Relaxed structures: Hg4SSe3

In Hg4SSe3, one Se atom in 12 (site 1 of 2) was replaced by Cl or As. All runs used one cell of 32 atoms, in which the atoms and the lattice relaxed.

Hg4SSe3 (Pmn21), relaxed in r2SCAN (our DFT code):
{"group": "Pmn2_1", "cell": {"a": 8.639, "b": 7.496, "c": 7.085}, "sites": [["Hg", "2a", 0, 0.1547, 0.9991], ["Hg", "2a", 0, 0.829, 0.4843], ["Hg", "4b", 0.244, 0.6699, 0.0018], ["S", "2a", 0, 0.8318, 0.1212], ["Se", "2a", 0, 0.1626, 0.621], ["Se", "4b", 0.2489, 0.3323, 0.1227]]}

Hg4SSe3 (Pmn21), relaxed in PBEsol (our DFT code):
{"group": "Pmn2_1", "cell": {"a": 8.569, "b": 7.433, "c": 7.021}, "sites": [["Hg", "2a", 0, 0.1544, 0.9998], ["Hg", "2a", 0, 0.8296, 0.4844], ["Hg", "4b", 0.2437, 0.6703, 0.0016], ["S", "2a", 0, 0.8317, 0.1212], ["Se", "2a", 0, 0.1629, 0.6211], ["Se", "4b", 0.249, 0.3323, 0.1224]]}

Hg4SSe3 (Pmn21), relaxed in SG4 (VASP):
{"group": "Pmn2_1", "cell": {"a": 8.589, "b": 7.453, "c": 7.026}, "sites": [["Hg", "2a", 0, 0.1546, 0], ["Hg", "2a", 0, 0.8294, 0.4847], ["Hg", "4b", 0.2437, 0.6704, 0.0019], ["S", "2a", 0, 0.8319, 0.1209], ["Se", "2a", 0, 0.1628, 0.6208], ["Se", "4b", 0.2489, 0.3325, 0.1222]]}

Hg4SSe3 (Pmn21), relaxed in r2SCAN+D3(BJ) (our DFT code):
{"group": "Pmn2_1", "cell": {"a": 8.592, "b": 7.45, "c": 7.05}, "sites": [["Hg", "2a", 0, 0.1547, 0.9986], ["Hg", "2a", 0, 0.8286, 0.4837], ["Hg", "4b", 0.244, 0.6698, 0.0019], ["S", "2a", 0, 0.8317, 0.1212], ["Se", "2a", 0, 0.1624, 0.621], ["Se", "4b", 0.2489, 0.3321, 0.1231]]}

Hg4SSe3 (Pmn21), relaxed in CAM-B3LYP (our DFT code):
{"group": "Pmn2_1", "cell": {"a": 8.662, "b": 7.501, "c": 7.081}, "sites": [["Hg", "2a", 0, 0.1557, 0.9997], ["Hg", "2a", 0, 0.8297, 0.4861], ["Hg", "4b", 0.2443, 0.6698, 0.0015], ["S", "2a", 0, 0.8317, 0.1209], ["Se", "2a", 0, 0.1633, 0.6208], ["Se", "4b", 0.2491, 0.3321, 0.122]]}

Hg4SSe3 (Pmn21), relaxed in HSE06 (our DFT code):
{"group": "Pmn2_1", "cell": {"a": 8.634, "b": 7.497, "c": 7.067}, "sites": [["Hg", "2a", 0, 0.1551, 0], ["Hg", "2a", 0, 0.8296, 0.4855], ["Hg", "4b", 0.244, 0.6702, 0.0017], ["S", "2a", 0, 0.832, 0.1209], ["Se", "2a", 0, 0.1628, 0.6208], ["Se", "4b", 0.249, 0.3326, 0.122]]}

Cl substituting for Se (site 1 of 2) in Hg4SSe3 (Pmn21), 1 in 12, relaxed in r2SCAN (our DFT code):
32
Lattice="0 7.5618 6.9954 0 -7.5735 7.0078 8.7572 -0.0058 7.0016" pbc="T T T"
Se 0 -1.228 2.702
Hg 0 1.283 3.665
S 0 -6.316 6.164
Se 2.206 -2.527 6.192
Se 4.386 1.239 6.189
S 0 1.295 6.258
Hg 0 -1.193 6.663
Hg 2.119 -5.087 6.923
Hg 2.172 2.494 6.962
Hg 0 6.407 6.988
Hg 4.394 -1.278 7.062
Se 2.149 -5.063 9.658
Cl 0 -1.251 9.738
S 4.399 -1.259 9.676
Se 2.24 2.476 9.679
Se 6.608 2.504 9.652
S 4.358 6.309 9.67
Hg 6.526 -2.523 10.441
Hg 2.231 5.045 10.435
Hg 4.309 -6.388 10.496
Hg 2.46 -2.612 10.549
Hg 4.448 1.18 10.49
Hg 6.297 4.956 10.543
Hg 0 1.468 10.588
Se 2.16 -2.519 13.195
Se 6.551 -2.533 13.194
Se 4.371 1.233 13.191
Se 6.597 5.049 13.189
Hg 6.638 -5.093 13.925
Hg 6.586 2.488 13.963
Hg 4.363 -1.284 14.064
Se 6.517 2.47 16.68

Cl substituting for Se (site 1 of 2) in Hg4SSe3 (Pmn21), 1 in 12, relaxed in PBEsol (our DFT code):
32
Lattice="0 7.4967 6.9395 0 -7.5056 6.9488 8.6744 -0.0044 6.9441" pbc="T T T"
Se 0 -1.227 2.684
Hg 0 1.263 3.625
S 0 -6.265 6.116
Se 2.19 -2.509 6.141
Se 4.345 1.23 6.13
S 0 1.287 6.195
Hg 0 -1.18 6.602
Hg 2.097 -5.049 6.88
Hg 2.147 2.471 6.906
Hg 0 6.346 6.943
Hg 4.355 -1.26 7.01
Se 2.13 -5.013 9.579
S 4.355 -1.244 9.593
Se 2.213 2.46 9.594
Se 6.545 2.489 9.575
S 4.319 6.258 9.589
Cl 0 -1.238 9.65
Hg 4.277 -6.328 10.401
Hg 6.453 -2.497 10.369
Hg 4.397 1.173 10.396
Hg 2.221 5.004 10.364
Hg 2.409 -2.566 10.456
Hg 0 1.435 10.512
Hg 6.266 4.936 10.451
Se 2.14 -2.494 13.085
Se 6.484 -2.514 13.085
Se 4.33 1.226 13.074
Se 6.534 5.007 13.08
Hg 6.577 -5.053 13.824
Hg 6.527 2.467 13.85
Hg 4.319 -1.265 13.954
Se 6.461 2.456 16.538

Cl substituting for Se (site 1 of 2) in Hg4SSe3 (Pmn21), 1 in 12, relaxed in SG4 (VASP):
32
Lattice="0 7.5162 6.9477 0 -7.5267 6.9587 8.6986 -0.0052 6.9532" pbc="T T T"
Se 0 -1.23 2.694
Hg 0 1.273 3.621
S 0 -6.282 6.133
Se 2.2 -2.517 6.142
Se 4.357 1.234 6.138
S 0 1.293 6.199
Hg 0 -1.184 6.555
Hg 2.104 -5.06 6.886
Hg 2.155 2.474 6.916
Hg 4.365 -1.261 7.02
Hg 0 6.364 6.957
Se 2.139 -5.024 9.592
S 4.365 -1.248 9.609
Se 2.218 2.463 9.609
Se 6.56 2.497 9.587
S 4.333 6.273 9.603
Cl 0 -1.244 9.691
Hg 4.288 -6.345 10.411
Hg 6.469 -2.508 10.372
Hg 4.411 1.177 10.405
Hg 2.23 5.014 10.366
Hg 2.421 -2.576 10.483
Hg 0 1.432 10.53
Hg 6.278 4.945 10.477
Se 2.147 -2.504 13.115
Se 6.498 -2.523 13.096
Se 4.341 1.229 13.091
Se 6.551 5.018 13.109
Hg 6.594 -5.066 13.839
Hg 6.544 2.468 13.869
Hg 4.334 -1.266 13.973
Se 6.481 2.457 16.562

Cl substituting for Se (site 1 of 2) in Hg4SSe3 (Pmn21), 1 in 12, relaxed in r2SCAN+D3(BJ) (our DFT code):
32
Lattice="0 7.5188 6.9519 0 -7.5321 6.9661 8.7103 -0.0067 6.959" pbc="T T T"
Se 0 -1.223 2.697
Hg 0 1.269 3.684
S 0 -6.29 6.105
Se 2.196 -2.512 6.167
Se 4.36 1.229 6.154
S 0 1.289 6.248
Hg 0 -1.19 6.668
Hg 2.102 -5.068 6.863
Hg 2.166 2.497 6.916
Hg 4.386 -1.28 7.017
Hg 0 6.379 6.971
Se 2.12 -5.042 9.586
S 4.381 -1.25 9.613
Se 2.241 2.461 9.616
Se 6.59 2.483 9.579
S 4.329 6.276 9.606
Cl 0 -1.246 9.654
Hg 4.267 -6.35 10.442
Hg 6.489 -2.513 10.399
Hg 4.443 1.176 10.434
Hg 2.221 5.012 10.392
Hg 2.448 -2.603 10.464
Hg 0 1.466 10.498
Hg 6.262 4.923 10.457
Se 2.137 -2.499 13.098
Se 6.515 -2.519 13.126
Se 4.35 1.222 13.113
Se 6.573 5.026 13.09
Hg 6.608 -5.074 13.822
Hg 6.544 2.49 13.875
Hg 4.324 -1.287 13.976
Se 6.469 2.454 16.575

Cl substituting for Se (site 1 of 2) in Hg4SSe3 (Pmn21), 1 in 12, relaxed in HSE06 (our DFT code):
32
Lattice="0 7.502 7.1235 0 -7.5139 7.1364 8.6917 -0.006 7.13" pbc="T T T"
Se 0 -1.209 2.672
Hg 0 1.266 3.737
S 0 -6.246 6.237
Se 2.181 -2.501 6.262
Se 4.353 1.233 6.264
S 0 1.271 6.307
Hg 0 -1.187 6.922
Hg 2.11 -5.041 7.12
Hg 2.142 2.468 7.139
Hg 0 6.36 7.106
Hg 4.353 -1.261 7.229
Se 2.152 -5.041 9.809
S 4.374 -1.259 9.81
Cl 0 -1.207 9.798
Se 2.213 2.474 9.817
Se 6.54 2.467 9.803
S 4.318 6.249 9.804
Hg 4.315 -6.357 10.734
Hg 6.506 -2.48 10.683
Hg 4.377 1.151 10.727
Hg 2.186 5.028 10.677
Hg 2.504 -2.633 10.789
Hg 0 1.49 10.826
Hg 6.188 4.875 10.783
Se 2.16 -2.506 13.393
Se 6.511 -2.507 13.392
Se 4.339 1.227 13.394
Se 6.532 5.002 13.387
Hg 6.581 -5.047 14.25
Hg 6.55 2.462 14.269
Hg 4.339 -1.267 14.359
Se 6.479 2.468 16.947

As substituting for Se (site 1 of 2) in Hg4SSe3 (Pmn21), 1 in 12, spin-polarized, relaxed in r2SCAN (our DFT code):
32
Lattice="0 7.4403 7.0869 0 -7.4574 7.105 8.6474 -0.0086 7.096" pbc="T T T"
Se 0 -1.24 2.676
Hg 0 1.282 3.555
Se 2.121 -2.47 6.215
S 0 1.242 6.152
Se 4.31 1.199 6.234
S 0 -6.175 6.301
Hg 2.153 -4.982 7.11
Hg 2.07 2.445 7.074
Hg 0 6.266 7.079
Hg 4.305 -1.307 7.212
Hg 0 -1.095 7.243
Se 2.205 -4.972 9.792
S 4.335 -1.295 9.786
As 0 -1.196 9.789
Se 2.144 2.437 9.767
Se 6.443 2.477 9.783
S 4.313 6.154 9.777
Hg 6.433 -2.485 10.645
Hg 2.114 -2.386 10.592
Hg 4.298 1.122 10.645
Hg 2.214 4.963 10.636
Hg 6.533 5.063 10.583
Hg 4.349 -6.327 10.654
Hg 0 1.171 10.834
Se 2.169 -2.494 13.317
Se 6.526 -2.479 13.311
Se 4.338 1.191 13.33
Se 6.478 4.955 13.308
Hg 6.495 -4.991 14.206
Hg 6.577 2.436 14.17
Hg 4.342 -1.315 14.308
Se 6.503 2.429 16.863

As substituting for Se (site 1 of 2) in Hg4SSe3 (Pmn21), 1 in 12, spin-polarized, relaxed in PBEsol (our DFT code):
32
Lattice="0 7.3902 7.0242 0 -7.4022 7.0368 8.5677 -0.006 7.0305" pbc="T T T"
Se 0 -1.221 2.65
Hg 0 1.274 3.544
S 0 1.231 6.11
S 0 -6.132 6.225
Se 2.107 -2.455 6.155
Se 4.271 1.196 6.176
Hg 2.121 -4.951 7.042
Hg 2.052 2.425 7.018
Hg 0 6.234 7.013
Hg 4.266 -1.286 7.143
Hg 0 -1.106 7.157
Se 2.181 -4.931 9.7
S 4.286 -1.277 9.694
As 0 -1.191 9.696
Se 2.129 2.434 9.682
Se 6.386 2.465 9.694
S 4.281 6.119 9.687
Hg 4.305 -6.28 10.548
Hg 6.371 -2.454 10.54
Hg 2.105 -2.376 10.508
Hg 4.263 1.116 10.542
Hg 2.197 4.942 10.534
Hg 6.463 5.02 10.502
Hg 0 1.167 10.709
Se 2.149 -2.475 13.199
Se 6.461 -2.461 13.186
Se 4.297 1.19 13.206
Se 6.419 4.921 13.192
Hg 6.515 2.419 14.048
Hg 6.447 -4.957 14.073
Hg 4.302 -1.292 14.174
Se 6.438 2.428 16.713

As substituting for Se (site 1 of 2) in Hg4SSe3 (Pmn21), 1 in 12, spin-polarized, relaxed in r2SCAN+D3(BJ) (our DFT code):
32
Lattice="0 7.3965 7.0536 0 -7.411 7.0689 8.5956 -0.0072 7.0612" pbc="T T T"
Se 0 -1.231 2.656
Hg 0 1.278 3.529
S 0 1.234 6.113
Se 2.105 -2.45 6.179
Se 4.284 1.194 6.204
S 0 -6.13 6.276
Hg 2.053 2.428 7.04
Hg 0 6.231 7.039
Hg 2.143 -4.945 7.079
Hg 4.275 -1.298 7.179
Hg 0 -1.085 7.21
Se 2.198 -4.939 9.745
S 4.308 -1.289 9.738
As 0 -1.185 9.743
Se 2.128 2.422 9.716
Se 6.397 2.465 9.737
S 4.287 6.115 9.73
Hg 2.102 -2.372 10.544
Hg 6.493 5.031 10.537
Hg 4.329 -6.291 10.605
Hg 6.398 -2.471 10.589
Hg 4.267 1.113 10.597
Hg 2.198 4.933 10.581
Hg 0 1.165 10.792
Se 2.159 -2.477 13.25
Se 6.491 -2.457 13.24
Se 6.437 4.927 13.242
Se 4.312 1.187 13.266
Hg 6.452 -4.952 14.14
Hg 6.543 2.421 14.101
Hg 4.32 -1.305 14.241
Se 6.467 2.415 16.777
